Relaxed structures: V3Cu2

In V3Cu2, a fraction x of the Cu atoms was replaced by Ag. Every composition used one cell of 10 atoms with 4 of these sites, and the atoms and the lattice relaxed.

V3Cu2 (Fmmm), relaxed in r2SCAN (VASP):
{"group": "Fmmm", "cell": {"a": 4.267, "b": 4.268, "c": 13.824}, "sites": [["Cu", "8i", 0, 0, 0.2041], ["V", "4a", 0, 0, 0], ["V", "8i", 0, 0, 0.4001]]}

V3Cu2 (started in Fmmm), relaxed in PBEsol (VASP) (doubtful: it relaxed to a cell whose proportions differ from the given one's by over 8%):
{"group": "I4/mmm", "cell": {"a": 2.999, "c": 13.736}, "sites": [["Cu", "4e", 0, 0, 0.2039], ["V", "2a", 0, 0, 0], ["V", "4e", 0, 0, 0.4007]]}

V3CuAg (Fmm2), relaxed in r2SCAN (VASP):
{"group": "Fmm2", "cell": {"a": 4.308, "b": 4.308, "c": 14.751}, "sites": [["Ag", "4a", 0, 0, 0.204], ["Cu", "4a", 0, 0, 0.8085], ["V", "4a", 0, 0, 0.4036], ["V", "4a", 0, 0, 0.5871], ["V", "4a", 0, 0, 0.9967]]}

V3CuAg (Fmm2), relaxed in PBEsol (VASP) (doubtful: it relaxed to a cell whose proportions differ from the given one's by over 8%):
{"group": "Fmm2", "cell": {"a": 4.277, "b": 4.278, "c": 14.625}, "sites": [["Ag", "4a", 0, 0, 0.2039], ["Cu", "4a", 0, 0, 0.8081], ["V", "4a", 0, 0, 0.4037], ["V", "4a", 0, 0, 0.5876], ["V", "4a", 0, 0, 0.9967]]}
